Computed properties of LaYTa2O8 (P2)

This crystal was modelled from YTaO4 (Pc; itself made from HfO2 by substitution) by replacing 50% of the Y by La in an ordered pattern.

LDA: plane-wave DFT (Quantum ESPRESSO), gave the structure
HSE06: hybrid DFT (VASP), at the LDA geometry
MACE-MPA-0: machine-learned potential, relaxed for itself

Computing times, on virtual CPUs of a shared server
Method | k-points | One run
LDA (Quantum ESPRESSO) | 5×5×5 | 3 min on 6 CPUs
HSE06 (VASP) | 3×3×3 | not given
MACE-MPA-0 | n/a | under 1 s on 1 CPU
One run is the wall time to compute the 12-atom cell from scratch, at fixed geometry with those k-points, plus any analysis of its bands, orbitals and charges, which differs between methods.

The HSE06 k-mesh misses a band edge, which was reached by a step of 0.08 eV along the LDA bands.

data_LaYTa2O8
_symmetry_space_group_name_H-M 'P2'
_symmetry_Int_Tables_number 3
_cell_length_a 5.163
_cell_length_b 5.484
_cell_length_c 5.338
_cell_angle_alpha 90
_cell_angle_beta 96.98
_cell_angle_gamma 90
loop_
_atom_site_label
_atom_site_fract_x
_atom_site_fract_y
_atom_site_fract_z
O1 0.7298 0.5653 0.2538
O2 0.2537 0.9074 0.3468
O3 0.7468 0.0819 0.1327
O4 0.2748 0.4452 0.2389
La1 0 0.2333 0.5
Y1 0 0.7656 0
Ta1 0.5 0.6888 0.5
Ta2 0.5 0.3128 0

At 0 K, MACE-MPA-0 finds no imaginary vibration in a supercell of 48 atoms. Its LDA energy of mixing from YTaO4 and LaTaO4 in the P2/c structure is +13 meV/atom.

Property | LDA | HSE06 | MACE-MPA-0
Band gap (eV) | 3.91 | 5.56 | n/a
Formation energy (eV/atom) | −3.612 | n/a | −3.423
Volume per atom (Å³) | 12.50 | n/a | 13.44
Bulk modulus (GPa) | n/a | n/a | 128

In LDA the gap is indirect; the valence edge is mainly O p; the conduction edge is mainly Ta d. mBJ in the program VASP has no result, as it failed a test of convergence.